Relaxed structures: MgO

Biaxial strain was applied to MgO in the (111) plane. Positive strain is tensile. The atoms and the rest of the lattice relaxed, so that the only stress is the imposed one.

MgO (Fm-3m), relaxed in PBE (CP2K):
{"group": "Fm-3m", "cell": {"a": 4.26}, "sites": [["Mg", "4a", 0, 0, 0], ["O", "4b", 0, 0, 0.5]]}

MgO (Fm-3m), -1% biaxial strain in the (111) plane, relaxed in PBEsol (VASP):
{"group": "R-3m", "cell": {"a": 2.947, "c": 7.318}, "sites": [["Mg", "3a", 0, 0, 0], ["O", "3b", 0, 0, 0.5]]}

MgO (Fm-3m), -1% biaxial strain in the (111) plane, relaxed in PBE+D3(BJ) (Quantum ESPRESSO):
{"group": "R-3m", "cell": {"a": 2.947, "c": 7.317}, "sites": [["Mg", "3a", 0, 0, 0], ["O", "3b", 0, 0, 0.5]]}

MgO (Fm-3m), -1% biaxial strain in the (111) plane, relaxed in PBE (CP2K):
{"group": "R-3m", "cell": {"a": 2.982, "c": 7.403}, "sites": [["Mg", "3a", 0, 0, 0], ["O", "3b", 0, 0, 0.5]]}

MgO (Fm-3m), +1% biaxial strain in the (111) plane, relaxed in PBEsol (VASP):
{"group": "R-3m", "cell": {"a": 3.007, "c": 7.265}, "sites": [["Mg", "3a", 0, 0, 0], ["O", "3b", 0, 0, 0.5]]}

MgO (Fm-3m), +1% biaxial strain in the (111) plane, relaxed in PBE+D3(BJ) (Quantum ESPRESSO):
{"group": "R-3m", "cell": {"a": 3.007, "c": 7.266}, "sites": [["Mg", "3a", 0, 0, 0], ["O", "3b", 0, 0, 0.5]]}

MgO (Fm-3m), +1% biaxial strain in the (111) plane, relaxed in PBE (CP2K):
{"group": "R-3m", "cell": {"a": 3.042, "c": 7.354}, "sites": [["Mg", "3a", 0, 0, 0], ["O", "3b", 0, 0, 0.5]]}

MgO (Fm-3m), +2% biaxial strain in the (111) plane, relaxed in PBEsol (VASP):
{"group": "R-3m", "cell": {"a": 3.036, "c": 7.239}, "sites": [["Mg", "3a", 0, 0, 0], ["O", "3b", 0, 0, 0.5]]}

MgO (Fm-3m), +2% biaxial strain in the (111) plane, relaxed in PBE+D3(BJ) (Quantum ESPRESSO):
{"group": "R-3m", "cell": {"a": 3.036, "c": 7.241}, "sites": [["Mg", "3a", 0, 0, 0], ["O", "3b", 0, 0, 0.5]]}

MgO (Fm-3m), +2% biaxial strain in the (111) plane, relaxed in PBE (CP2K):
{"group": "R-3m", "cell": {"a": 3.073, "c": 7.33}, "sites": [["Mg", "3a", 0, 0, 0], ["O", "3b", 0, 0, 0.5]]}

MgO (Fm-3m), +2% biaxial strain in the (111) plane, other dimensions held, relaxed in PBEsol (VASP):
{"group": "R-3m", "cell": {"a": 3.036, "c": 7.292}, "sites": [["Mg", "3a", 0, 0, 0], ["O", "3b", 0, 0, 0.5]]}

MgO (Fm-3m), +2% biaxial strain in the (111) plane, other dimensions held, relaxed in PBE+D3(BJ) (Quantum ESPRESSO):
{"group": "R-3m", "cell": {"a": 3.036, "c": 7.292}, "sites": [["Mg", "3a", 0, 0, 0], ["O", "3b", 0, 0, 0.5]]}

MgO (Fm-3m), +2% biaxial strain in the (111) plane, other dimensions held, relaxed in PBE (CP2K):
{"group": "R-3m", "cell": {"a": 3.073, "c": 7.379}, "sites": [["Mg", "3a", 0, 0, 0], ["O", "3b", 0, 0, 0.5]]}
